Mn2FeNi (Cmmm)

The starting structure is that of Fe (Fm-3m), with 1/2 of the Fe replaced by Mn and 1/4 of the Fe replaced by Ni in one ordered arrangement.

How was it computed?
PBEsol: plane-wave DFT (Quantum ESPRESSO), gave the structure
PET-OMat-S: machine-learned potential, relaxed for itself
r2SCAN: meta-GGA DFT (VASP), at the PBEsol geometry
r2SCAN-L: meta-GGA DFT (VASP), at the PBEsol geometry

Computing times, on virtual CPUs of a shared AMD EPYC server
Method | k-points | One run
PBEsol (Quantum ESPRESSO) | 9×9×15 | 4.1 min on 8 CPUs
r2SCAN (VASP) | 9×9×15 | not given
r2SCAN-L (VASP) | 9×9×15 | not given
RPA@PBEsol (VASP) | n/a | not given
PET-OMat-S | n/a | under 1 s on 1 CPU
PBEsol+DMFT (w2dynamics) | 16×10×10 | not given
One run is the wall time to compute the 4-atom cell from scratch, at fixed geometry with those k-points, plus any analysis of its bands, orbitals and charges, which differs between methods. The RPA's time for a cell covers about twenty starts of its program, on the primitive cell and several k-meshes, which count as one run. DMFT's k-points and times are for primitive cells, which can have fewer atoms, and one run covers its bands and all the iterations of its loop.

The formation energy's elemental references include antiferromagnetic fcc Mn. r2SCAN-L is an orbital-free form of r2SCAN, which takes the density's Laplacian in place of the kinetic energy density. The density of states is a broadened average over interpolated bands, and can be 20% or more from the value at the Fermi level itself. The spins were started parallel, and another order may lie lower.

What does the calculation predict?
Property | Method and value
Formation energy (eV/atom) | PET-OMat-S gives 0.029
Spin moment per atom (μB) | r2SCAN gives 2.15, r2SCAN-L gives 0.77
Volume per atom (Å³) | PET-OMat-S gives 10.72
Bulk modulus (GPa) | PET-OMat-S gives 112
Density of states within 0.4 eV of E_F (states/eV per atom) | r2SCAN gives 1.25, r2SCAN-L gives 1.32

The force field MEAM disagrees on the volume per atom, giving 11.93 Å³. Dynamical mean-field theory (PBEsol+DMFT in w2dynamics; U = 6.6 eV and J = 0.82 eV on Fe d; U = 6 eV and J = 0.76 eV on Mn d; U = 8.5 eV and J = 0.93 eV on Ni d) describes the paramagnet at 600 K. Such results depend on U and J. The paramagnet is a metal whose quasiparticles are damped, so its mass enhancement is rough. It has a mass enhancement of 2.3 and unscreened d moments of up to 1.2 μB.

What is known of its stability?
At 0 K, PET-OMat-S finds no imaginary vibration in a supercell of 64 atoms. In PBEsol it is unstable against its elements. The RPA's numerical error is about 5 meV per atom in a crystal with a clear gap and 15 in one without (40 in a magnetic metal), or at times three times that, so it doesn't resolve smaller differences. Its formation energies count from magnetic elements whose own energies can be 0.1 to 0.2 eV per atom off. In RPA@PBEsol (VASP), at the PBEsol geometry and so with some strain energy, this crystal's formation energy from the elements is 0.096 eV/atom.

Where are the atoms?
The crystal is orthorhombic (Cmmm). Its primitive cell in extended XYZ format, in Å:
4
Lattice="2.4319 -3.4936 0 2.4319 3.4936 0 0 0 2.4349" pbc="T T T"
Mn 1.216 1.747 1.217
Mn 1.216 -1.747 1.217
Fe 0 0 0
Ni 2.432 0 0